Tetragonal Y2Ni2In from first principles

The starting structure is Materials Project mp-1079576.

VASP relaxed the atoms and the lattice in PBE, with PBE PAW potentials (Ni_pv, Y_sv, In_d), a 520 eV cutoff, Gaussian smearing of 0.1 eV and 4×4×7 k-points along the computed cell's own vectors. The spins are collinear and spin–orbit coupling is left out, so no moment has an orbital part. An atom's moment is the part within a sphere round it, so the atoms' moments needn't add up to the cell's.

Computing times, on virtual CPUs of a shared Intel Xeon server
Method | k-points | Work | Runs | Total CPU time
PBE (VASP) | 4×4×7 | 1 cell of 10 atoms, relaxed | 7 | 14 h
A total includes any relaxation, mostly from another method's geometry, and further runs for band edges, spin states, other properties or references, whose cells and meshes can differ.

The PBE formation energy is against the pure elements, each relaxed by the same method, and has no fitted corrections. In a test on known compounds, such values lay typically 0.05 eV per atom from measured enthalpies, and over 0.18 in one case of ten. It doesn't show whether the crystal is stable against other compounds.

The crystal is tetragonal, P4/mbm (No. 127), with a = 7.378 Å, c = 3.682 Å. These and the sites are of the conventional cell, and the computed one has 10 atoms.

Element | Site | Position | Spin moment in PBE (μB)
Ni | 4g | 0.1182, 0.3818, 0 | 0.00
Y | 4h | 0.3227, 0.1773, 1/2 | 0.00
In | 2a | 0, 0, 0 | 0.00

Net spin moment of the 10-atom cell: PBE gives 0.00 μB
Formation energy: PBE gives −0.514 eV/atom
Volume: PBE gives 20.05 Å³ per atom

In PBE the state given has no atom with a moment of 0.1 μB or more, and no gap or one of under 0.1 eV. Its spins started with sizes of 1.5 μB on Ni. The crystal was first relaxed from a start with parallel spins, and two other patterns of signs were then tried at that geometry. Both ended with much the same moments as the first. An order that wasn't tried may lie lower. The relaxation kept the symmetry of the atoms and their starting spins. Any distortions of under 0.02 Å were then averaged out.